GdPd2Si3 (P6/mmm)

GdPd2Si3 was modelled from GdPd2Al3 (P6/mmm) by replacing Al by Ga, then replacing Ga by Si.

How was it computed?
The DFT code relaxed the cell in PBEsol, with the DFT code's soft PAW datasets, plane waves to 420 eV, Gaussian smearing of 0.1 eV. A copy was also relaxed with the machine-learned potential PET-OMat-S and r2SCAN.

Computing times, on virtual CPUs of a shared Intel Xeon server
Method | k-points | One run
PBEsol | 8×8×9 | 93 s on 1 CPU
r2SCAN | 8×8×9 | 1.8 min on 1 CPU
PET-OMat-S | n/a | under 1 s on 1 CPU
One run is the wall time to compute the 6-atom cell from scratch, at fixed geometry with those k-points, plus any analysis of its bands, orbitals and charges, which differs between methods.

PBEsol: Without U the 4f levels lie too near the Fermi level. r2SCAN: Without U the 4f levels lie too near the Fermi level. The density of states is a broadened average over interpolated bands, and can be 20% or more from the value at the Fermi level itself. Bulk GdPd2Si3 was computed with parallel spins. At its relaxed geometry under PBEsol, the lower of two antiparallel starts ends within 15 meV per magnetic atom, so the true order is left open.

Where are the atoms?
The crystal is hexagonal (P6/mmm). Its primitive cell in POSCAR format:
GdPd2Si3
1.0
5.231 0 0
-2.6155 4.5302 0
0 0 4.088
Si Pd Gd
3 2 1
Direct
0.5 0 0.5
0.5 0.5 0.5
0 0.5 0.5
0.3333 0.6667 0
0.6667 0.3333 0
0 0 0

What does the calculation predict?
Property | PBEsol | PET-OMat-S | r2SCAN
Formation energy (eV/atom) | −0.697 | −0.610 | −0.593
Spin moment per atom (μB) | 1.14 | n/a | 1.17
Volume per atom (Å³) | 16.15 | 16.75 | 16.38
Bulk modulus (GPa) | 137 | 114 | 136
Density of states within 0.4 eV of E_F (states/eV per atom) | 0.58 | n/a | 0.37
Shear modulus (GPa) | 40 | 40 | 38

It has no band gap in PBEsol.

What is known of its stability?
At 0 K, PBEsol finds no imaginary vibration at the zone centre.